Relaxed structures: ZnS

The crystal structure of ZnS was changed from zinc blende to rocksalt, P63mc or wurtzite. The composition was held, and the atoms and the lattice relaxed within each structure's symmetry.

ZnS (F-43m), relaxed in MS2 (GPAW):
{"group": "F-43m", "cell": {"a": 5.393}, "sites": [["S", "4c", 0.25, 0.25, 0.25], ["Zn", "4a", 0, 0, 0]]}

ZnS (F-43m), relaxed in PW91 (SIESTA):
{"group": "F-43m", "cell": {"a": 5.469}, "sites": [["S", "4c", 0.25, 0.25, 0.25], ["Zn", "4a", 0, 0, 0]]}

ZnS (Fm-3m), unstable to distortion according to a learned potential, relaxed in MS2 (GPAW):
{"group": "Fm-3m", "cell": {"a": 5.048}, "sites": [["S", "4b", 0, 0, 0.5], ["Zn", "4a", 0, 0, 0]]}

ZnS (Fm-3m), unstable to distortion according to a learned potential, relaxed in PW91 (SIESTA):
{"group": "Fm-3m", "cell": {"a": 5.127}, "sites": [["S", "4b", 0, 0, 0.5], ["Zn", "4a", 0, 0, 0]]}

ZnS (P63mc), started as P63mc, relaxed in MS2 (GPAW):
{"group": "P6_3mc", "cell": {"a": 3.811, "c": 12.476}, "sites": [["S", "2a", 0, 0, 0.1872], ["S", "2b", "1/3", "2/3", 0.4376], ["Zn", "2a", 0, 0, 0.0001], ["Zn", "2b", "1/3", "2/3", 0.2501]]}

ZnS (P63mc), started as P63mc, relaxed in PW91 (SIESTA):
{"group": "P6_3mc", "cell": {"a": 3.866, "c": 12.653}, "sites": [["S", "2a", 0, 0, 0.1873], ["S", "2b", "1/3", "2/3", 0.4376], ["Zn", "2a", 0, 0, 0.0001], ["Zn", "2b", "1/3", "2/3", 0.25]]}
